Mg2HfZr3N6 (C2/m)

The starting structure is a calculated one from the Alexandria database (agm004651463).

How was it computed?
We optimised the atoms and lattice with plane-wave r2SCAN in VASP, keeping the symmetry. For comparison we relaxed it with the machine-learned potential SevenNet-0.

Computing times, on virtual CPUs of a shared Intel Xeon server
Method | k-points | One run
r2SCAN (VASP) | 7×7×6 | 2.8 min on 6 CPUs
SevenNet-0 | n/a | under 1 s on 1 CPU
One run is the wall time to compute the 12-atom cell from scratch, at fixed geometry with those k-points, plus any analysis of its bands, orbitals and charges, which differs between methods.

The density of states is a broadened average over interpolated bands, and can be 20% or more from the value at the Fermi level itself.

Where are the atoms?
The crystal is monoclinic (C2/m). Its primitive cell in extended XYZ format, in Å:
12
Lattice="2.7635 -4.7868 -0.0009 2.7635 4.7868 -0.0009 -1.8352 0 5.2058" pbc="T T T"
N -0.021 0 3.904
N 3.713 0 1.3
N 0.912 1.575 1.286
N 2.78 -1.575 3.918
N 2.78 1.575 3.918
N 0.912 -1.575 1.286
Mg 2.764 -1.591 -0.001
Mg 2.764 1.591 -0.001
Zr 1.846 0 2.602
Zr 1.846 -3.163 2.602
Zr 1.846 3.163 2.602
Hf 0 0 0

What does the calculation predict?
Property | Method and value
Formation energy (eV/atom) | r2SCAN gives −1.789, SevenNet-0 gives −1.486
Volume per atom (Å³) | r2SCAN gives 11.48, SevenNet-0 gives 11.78
Bulk modulus (GPa) | SevenNet-0 gives 198
Density of states within 0.4 eV of E_F (states/eV per atom) | r2SCAN gives 0.21

It has no band gap in r2SCAN, and the states at the Fermi level are mainly Zr d and N p.

What is known of its stability?
At 0 K, SevenNet-0 finds no imaginary vibration at the zone centre.